Relaxed structures: Hf3SSe2Te3

Sheets with different numbers of layers were taken from layered Hf3SSe2Te3, stacked as in the bulk. Each sheet stands free in vacuum, and its atoms and in-plane lattice relaxed.

A sheet of Hf3SSe2Te3 (Cm), 1 layer, relaxed in PBE+D3(BJ) (GPAW):
9
Lattice="10.0364 0.0015 0 -0.7167 3.7231 0 0 0 16.4161" pbc="T T F"
Se 4.335 0.834 6.497
Se 0.697 2.065 6.502
S 7.164 3.31 6.712
Hf 6.478 1.247 8.02
Hf 2.866 2.482 7.993
Hf 9.291 3.719 8.014
Te 2.151 0.414 9.874
Te 8.612 1.658 9.922
Te 5.005 2.894 9.896

A sheet of Hf3SSe2Te3 (Cm), 2 layers, relaxed in PBE+D3(BJ) (GPAW):
18
Lattice="10.0081 0.0017 0 -0.7146 3.7121 0 0 0 22.769" pbc="T T F"
Se 4.324 0.832 6.481
Se 0.693 2.058 6.486
S 7.138 3.299 6.704
Hf 6.455 1.243 8.021
Hf 2.856 2.475 7.981
Hf 9.264 3.708 8.008
Te 2.15 0.414 9.864
Te 8.589 1.653 9.91
Te 4.981 2.884 9.896
Se 0.744 2.068 12.864
Se 7.139 3.299 12.869
S 4.295 0.827 13.048
Hf 0.005 0.001 14.373
Hf 6.409 1.234 14.378
Hf 2.896 2.482 14.368
Te 2.149 0.414 16.255
Te 8.579 1.651 16.251
Te 5.014 2.89 16.284
